Relaxed structures: BaAgAl3

One point defect at a time was put into BaAgAl3: Ag-on-Al antisite (5-fold site); Al vacancy (4-fold site); Ba vacancy. The perfect cell has 25 atoms. Its lattice was held, and the atoms relaxed.

BaAgAl3 (I4mm), relaxed in r2SCAN:
{"group": "I4mm", "cell": {"a": 4.486, "c": 11.679}, "sites": [["Ag", "2a", 0, 0, 0.626], ["Al", "2a", 0, 0, 0.3857], ["Al", "4b", 0, 0.5, 0.2521], ["Ba", "2a", 0, 0, 0.0008]]}

BaAgAl3 (I4mm), relaxed in r2SCAN+SOC:
{"group": "I4mm", "cell": {"a": 4.486, "c": 11.671}, "sites": [["Ag", "2a", 0, 0, 0.6261], ["Al", "2a", 0, 0, 0.386], ["Al", "4b", 0, 0.5, 0.2519], ["Ba", "2a", 0, 0, 0.0008]]}

A neutral Ag-on-Al antisite (5-fold site) in BaAgAl3 (I4mm), 25-atom cell, relaxed in r2SCAN:
{"group": "I4", "cell": {"a": 10.032, "c": 11.679}, "sites": [["Ag", "2a", 0, 0, 0.317], ["Ag", "2a", 0, 0, 0.6637], ["Ag", "8c", 0.0968, 0.6976, 0.124], ["Al", "4b", 0, 0.5, 0.2543], ["Al", "8c", 0.0891, 0.7017, 0.8933], ["Al", "8c", 0.11, 0.2088, 0.7588], ["Al", "8c", 0.1123, 0.2245, 0.2465], ["Ba", "2a", 0, 0, 0.0066], ["Ba", "8c", 0.0921, 0.716, 0.4993]]}

A neutral Ag-on-Al antisite (5-fold site) in BaAgAl3 (I4mm), 25-atom cell, relaxed in PBEsol:
{"group": "I4", "cell": {"a": 9.971, "c": 11.443}, "sites": [["Ag", "2a", 0, 0, 0.3453], ["Ag", "2a", 0, 0, 0.6344], ["Ag", "8c", 0.0993, 0.6976, 0.1264], ["Al", "4b", 0, 0.5, 0.2541], ["Al", "8c", 0.0918, 0.703, 0.8943], ["Al", "8c", 0.1045, 0.2001, 0.7551], ["Al", "8c", 0.1089, 0.217, 0.2483], ["Ba", "2a", 0, 0, 0.0088], ["Ba", "8c", 0.0946, 0.7093, 0.4976]]}

A neutral Ag-on-Al antisite (5-fold site) in BaAgAl3 (I4mm), 25-atom cell, relaxed in r2SCAN+SOC:
{"group": "I4", "cell": {"a": 10.03, "c": 11.671}, "sites": [["Ag", "2a", 0, 0, 0.3158], ["Ag", "2a", 0, 0, 0.6651], ["Ag", "8c", 0.0967, 0.6975, 0.124], ["Al", "4b", 0, 0.5, 0.2542], ["Al", "8c", 0.089, 0.7016, 0.8934], ["Al", "8c", 0.1102, 0.2093, 0.7591], ["Al", "8c", 0.1123, 0.2247, 0.2462], ["Ba", "2a", 0, 0, 0.0062], ["Ba", "8c", 0.0921, 0.7165, 0.4993]]}

A neutral Al vacancy (4-fold site) in BaAgAl3 (I4mm), 25-atom cell, relaxed in r2SCAN:
24
Lattice="2.2432 -6.7295 -5.8393 6.7295 2.2432 -5.8393 6.7295 2.2432 5.8393" pbc="T T T"
Al 6.73 -4.486 -8.825
Al 8.647 -2.294 -8.776
Ba 11.193 -2.292 -6.038
Ba 6.708 -2.389 -5.719
Al 8.973 0 -4.687
Al 13.332 -0.087 -4.626
Al 4.614 0.087 -4.626
Al 4.301 -4.501 -4.129
Al 11.139 -0.054 -3.055
Al 6.807 0.054 -3.055
Al 8.969 -2.035 -2.956
Al 8.976 2.035 -2.956
Al 4.518 -2.022 -2.935
Ag 2.243 -2.243 -1.533
Ag 11.222 -2.199 -1.478
Ag 6.717 -2.076 -1.462
Ag 11.228 2.076 -1.462
Ag 6.724 2.199 -1.478
Ba 8.996 -4.438 -0.199
Ba 8.973 0 0.088
Ba 4.508 0.146 0.121
Al 6.915 2.258 1.711
Al 6.697 -0.221 2.904
Al 9.298 2.294 2.902

A neutral Al vacancy (4-fold site) in BaAgAl3 (I4mm), 25-atom cell, relaxed in PBEsol:
24
Lattice="2.2295 -6.6886 -5.7214 6.6886 2.2295 -5.7214 6.6886 2.2295 5.7214" pbc="T T T"
Al 6.689 -4.459 -8.6
Al 8.674 -2.312 -8.579
Ba 11.151 -2.247 -5.921
Ba 6.678 -2.31 -5.586
Al 13.302 -0.089 -4.553
Al 8.918 0 -4.569
Al 4.535 0.089 -4.553
Al 4.311 -4.468 -4.191
Al 11.116 -0.103 -2.963
Al 6.721 0.103 -2.963
Al 8.982 -2.084 -2.879
Al 4.464 -2.036 -2.887
Al 8.854 2.084 -2.879
Ag 2.23 -2.23 -1.5
Ag 6.695 -2.094 -1.494
Ag 11.141 2.094 -1.494
Ag 11.177 -2.192 -1.323
Ag 6.659 2.192 -1.323
Ba 8.915 -4.441 -0.199
Ba 8.918 0 0.079
Ba 4.47 0.08 0.136
Al 6.836 2.238 1.53
Al 6.684 -0.193 2.834
Al 9.163 2.312 2.864

A neutral Al vacancy (4-fold site) in BaAgAl3 (I4mm), 25-atom cell, relaxed in r2SCAN+SOC:
24
Lattice="2.2429 -6.7286 -5.8354 6.7286 2.2429 -5.8354 6.7286 2.2429 5.8354" pbc="T T T"
Al 6.729 -4.486 -8.818
Al 8.648 -2.294 -8.77
Ba 11.191 -2.291 -6.035
Ba 6.706 -2.387 -5.714
Al 8.971 0 -4.686
Al 13.331 -0.089 -4.622
Al 4.612 0.089 -4.622
Al 4.303 -4.501 -4.128
Al 11.136 -0.054 -3.053
Al 6.807 0.054 -3.053
Al 8.967 -2.036 -2.955
Al 8.976 2.036 -2.955
Al 4.517 -2.022 -2.933
Ag 2.243 -2.243 -1.533
Ag 11.22 -2.198 -1.475
Ag 6.716 -2.077 -1.462
Ag 11.226 2.077 -1.462
Ag 6.723 2.198 -1.475
Ba 8.995 -4.437 -0.199
Ba 8.971 0 0.089
Ba 4.508 0.144 0.121
Al 6.912 2.258 1.708
Al 6.697 -0.221 2.903
Al 9.295 2.294 2.901

A neutral Ba vacancy in BaAgAl3 (I4mm), 25-atom cell, relaxed in r2SCAN:
{"group": "I4", "cell": {"a": 10.032, "c": 11.679}, "sites": [["Ag", "2a", 0, 0, 0.6191], ["Ag", "8c", 0.1007, 0.7024, 0.1259], ["Al", "2a", 0, 0, 0.3905], ["Al", "4b", 0, 0.5, 0.2529], ["Al", "8c", 0.0966, 0.1944, 0.7516], ["Al", "8c", 0.0967, 0.1955, 0.2521], ["Al", "8c", 0.1001, 0.7038, 0.8863], ["Ba", "8c", 0.1022, 0.697, 0.5013]]}

A neutral Ba vacancy in BaAgAl3 (I4mm), 25-atom cell, relaxed in PBEsol:
{"group": "I4", "cell": {"a": 9.971, "c": 11.443}, "sites": [["Ag", "2a", 0, 0, 0.6189], ["Ag", "8c", 0.0996, 0.7017, 0.1261], ["Al", "2a", 0, 0, 0.3888], ["Al", "4b", 0, 0.5, 0.2531], ["Al", "8c", 0.0977, 0.7064, 0.8914], ["Al", "8c", 0.0985, 0.1958, 0.75], ["Al", "8c", 0.0998, 0.2001, 0.2514], ["Ba", "8c", 0.1005, 0.6986, 0.4988]]}

A neutral Ba vacancy in BaAgAl3 (I4mm), 25-atom cell, relaxed in r2SCAN+SOC:
{"group": "I4", "cell": {"a": 10.03, "c": 11.671}, "sites": [["Ag", "2a", 0, 0, 0.6191], ["Ag", "8c", 0.1007, 0.7023, 0.126], ["Al", "2a", 0, 0, 0.3908], ["Al", "4b", 0, 0.5, 0.2527], ["Al", "8c", 0.0964, 0.1944, 0.7517], ["Al", "8c", 0.0966, 0.1954, 0.252], ["Al", "8c", 0.1003, 0.7037, 0.8863], ["Ba", "8c", 0.1023, 0.697, 0.5013]]}
